Relaxed structures: YNi5

The amount of Fe in YNi5 was varied, by putting it in place of one Ni atom (6-fold site) in cells of 36, 18 and 12 atoms. In each cell the atoms and the lattice relaxed.

YNi5 (P6/mmm), spin-polarized, relaxed in r2SCAN (GPAW):
{"group": "P6/mmm", "cell": {"a": 4.845, "c": 3.917}, "sites": [["Ni", "2c", "1/3", "2/3", 0], ["Ni", "3g", 0, 0.5, 0.5], ["Y", "1a", 0, 0, 0]]}

Fe substituting for Ni (6-fold site) in YNi5 (P6/mmm), 3.33% Fe, spin-polarized, relaxed in PBEsol (VASP):
{"group": "P-62m", "cell": {"a": 8.342, "c": 7.799}, "sites": [["Fe", "1a", 0, 0, 0], ["Ni", "1b", 0, 0, 0.5], ["Ni", "2c", "1/3", "2/3", 0], ["Ni", "2d", "1/3", "2/3", 0.5], ["Ni", "3f", 0, 0.3252, 0], ["Ni", "3g", 0, 0.3356, 0.5], ["Ni", "6i", 0, 0.1661, 0.2505], ["Ni", "12l", 0.167, 0.4991, 0.2494], ["Y", "3f", 0, 0.6572, 0], ["Y", "3g", 0, 0.6668, 0.5]]}

Fe substituting for Ni (6-fold site) in YNi5 (P6/mmm), 6.67% Fe, spin-polarized, relaxed in PBEsol (VASP):
{"group": "R32", "cell": {"a": 8.357, "c": 11.705}, "sites": [["Fe", "3b", 0, 0, 0.5], ["Ni", "6c", 0, 0, 0.1655], ["Ni", "9d", 0, 0.1677, 0], ["Ni", "9e", 0, 0.323, 0.5], ["Ni", "18f", 0.0014, 0.1669, 0.3323], ["Y", "9e", 0, 0.6568, 0.5]]}

Fe substituting for Ni (6-fold site) in YNi5 (P6/mmm), 10% Fe, spin-polarized, relaxed in PBEsol (VASP):
12
Lattice="4.8307 0 0 -2.4154 4.1835 0 0 0 7.7972" pbc="T T T"
Y 0 0 0
Ni 2.415 1.395 0
Fe 0 2.789 0
Ni 2.415 0 1.942
Ni -1.208 2.092 1.942
Ni 1.208 2.092 1.942
Y 0 0 3.899
Ni 2.415 1.395 3.899
Ni 0 2.789 3.899
Ni 2.415 0 5.856
Ni -1.208 2.092 5.856
Ni 1.208 2.092 5.856

Fe substituting for Ni (6-fold site) in YNi5 (P6/mmm), 10% Fe, spin-polarized, relaxed in r2SCAN (GPAW) (doubtful):
12
Lattice="4.8945 0 0 -2.4472 4.2387 0 0 0 7.8023" pbc="T T T"
Y 0 0 0
Ni 2.447 1.413 0
Fe 0 2.826 0
Ni 2.447 0.005 1.946
Ni 1.228 2.117 1.946
Ni 3.667 2.117 1.946
Y 0 0 3.901
Ni 2.447 1.413 3.901
Ni 0 2.826 3.901
Ni 2.447 0.005 5.856
Ni 1.228 2.117 5.856
Ni 3.667 2.117 5.856
